Crystal record: Co3IrSb4TeSe3 (R3)

This crystal was built from IrAsTe (P213) by replacing 75% of the Te by Se in an ordered pattern, then replacing As by Sb, then replacing 75% of the Ir by Co in an ordered pattern.

We optimised the atoms and lattice with plane-wave HSE06 in our DFT code, keeping the symmetry. We then ran optB88-vdW+U (VASP; U = 3.32 eV on Co d) on the result. For comparison we relaxed it with r2SCAN (our DFT code).

Computing times, on virtual CPUs of a shared AMD EPYC server
Method | k-points | One run
HSE06 (our DFT code) | 3×3×3 | 61 s on 2 CPUs
r2SCAN (our DFT code) | 4×4×4 | 50 s on 1 CPU
optB88-vdW+U (VASP) | 4×4×4 | not given
MS2 (VASP) | 4×4×4 | not given
revPBE0 (VASP) | 2×2×2 | not given
One run is the wall time to compute the 12-atom cell from scratch, at fixed geometry with those k-points, plus any analysis of its bands, orbitals and charges, which differs between methods. Semilocal runs correct the energies, forces and stresses of HSE06 (our DFT code) for a coarse k-mesh, and a single run's time leaves them out.

The properties listed below are for a state with no moment on Co. Spin-orbit coupling is left out of the properties listed below, though the crystal holds Ir, Sb and Te. The HSE06 k-mesh is coarse, which can put its gap about 0.05 eV off.

Property | Method and value
Band gap (eV) | HSE06 gives 1.12, r2SCAN gives 0.66, optB88-vdW+U gives 0.47
Formation energy (eV/atom) | HSE06 gives −0.356, r2SCAN gives −0.302
Volume per atom (Å³) | HSE06 gives 18.87, r2SCAN gives 19.15
Harmonic-mean electron mass (m_e) | optB88-vdW+U gives 1.535

In HSE06 the gap is indirect. revPBE0 typically makes a semiconductor's gap 0.6 eV too wide. The hybrid revPBE0 in the program VASP disagrees on the band gap, giving 2.04 eV. MS2 in the program VASP disagrees on the harmonic-mean electron mass, giving 2.791 m_e.

At 0 K, HSE06 finds no imaginary vibration at the zone centre.

The crystal is trigonal (R3). Its primitive cell in POSCAR format:
Co3IrSb4TeSe3
1.0
6.0955 -0.0163 -0.0163
-0.0163 6.0955 -0.0163
-0.0163 -0.0163 6.0955
Sb Te Se Ir Co
4 1 3 1 3
Direct
0.635 0.635 0.635
0.87 0.3817 0.1261
0.1261 0.87 0.3817
0.3817 0.1261 0.87
0.3723 0.3723 0.3723
0.1268 0.6155 0.873
0.873 0.1268 0.6155
0.6155 0.873 0.1268
0.9941 0.9941 0.9941
0.5099 0.0016 0.4939
0.4939 0.5099 0.0016
0.0016 0.4939 0.5099